Relaxed structures: Fe3Co2Ni

In Fe3Co2Ni, every Fe atom was replaced by Mn, Ru or W. Each began in the structure of Fe3Co2Ni, and the atoms and the lattice relaxed within its symmetry.

Ru3Co2Ni (P-3m1), held on the lattice of Fe3Co2Ni, spin-polarized, relaxed in PBE (Quantum ESPRESSO):
{"group": "P-3m1", "cell": {"a": 4.022, "c": 4.936}, "sites": [["Co", "2d", "1/3", "2/3", 0.2342], ["Ni", "1b", 0, 0, 0.5], ["Ru", "1a", 0, 0, 0], ["Ru", "2d", "1/3", "2/3", 0.7197]]}
